Relaxed structures: MgSn2As2

A uniaxial stress strained MgSn2As2 along [100]. Positive strain is tensile. Indices refer to the conventional cell of the ordered crystal (Cmc21). The atoms and the rest of the lattice relaxed, so that the only stress is the imposed one.

MgSn2As2 (Cmc21), relaxed in PBEsol (GPAW):
{"group": "Cmc2_1", "cell": {"a": 4.416, "b": 16.208, "c": 6.679}, "sites": [["As", "4a", 0, 0.0641, 0.4031], ["As", "4a", 0, 0.3144, 0.4032], ["Mg", "4a", 0, 0.1008, 0.01], ["Sn", "4a", 0, 0.3092, 0.8431], ["Sn", "4a", 0, 0.4656, 0.1852]]}

MgSn2As2 (Cmc21), -1% uniaxial strain along [100], relaxed in PBEsol (GPAW):
{"group": "Cmc2_1", "cell": {"a": 4.372, "b": 16.292, "c": 6.707}, "sites": [["As", "4a", 0, 0.0639, 0.4026], ["As", "4a", 0, 0.3144, 0.4036], ["Mg", "4a", 0, 0.1001, 0.0112], ["Sn", "4a", 0, 0.3088, 0.8424], ["Sn", "4a", 0, 0.4649, 0.1848]]}

MgSn2As2 (Cmc21), +1% uniaxial strain along [100], relaxed in PBEsol (GPAW):
{"group": "Cmc2_1", "cell": {"a": 4.461, "b": 16.108, "c": 6.658}, "sites": [["As", "4a", 0, 0.0643, 0.4032], ["As", "4a", 0, 0.3142, 0.4031], ["Mg", "4a", 0, 0.1015, 0.0089], ["Sn", "4a", 0, 0.3096, 0.8435], ["Sn", "4a", 0, 0.4663, 0.186]]}

MgSn2As2 (Cmc21), +2% uniaxial strain along [100], relaxed in PBEsol (GPAW):
{"group": "Cmc2_1", "cell": {"a": 4.505, "b": 16.005, "c": 6.645}, "sites": [["As", "4a", 0, 0.0648, 0.4032], ["As", "4a", 0, 0.3143, 0.4036], ["Mg", "4a", 0, 0.1018, 0.008], ["Sn", "4a", 0, 0.3101, 0.8437], ["Sn", "4a", 0, 0.4669, 0.1861]]}

MgSn2As2 (Cmc21), +2% uniaxial strain along [100], other dimensions held, relaxed in PBEsol (GPAW):
{"group": "Cmc2_1", "cell": {"a": 4.505, "b": 16.209, "c": 6.677}, "sites": [["As", "4a", 0, 0.0645, 0.4022], ["As", "4a", 0, 0.315, 0.4063], ["Mg", "4a", 0, 0.1009, 0.0083], ["Sn", "4a", 0, 0.31, 0.8427], ["Sn", "4a", 0, 0.4655, 0.185]]}
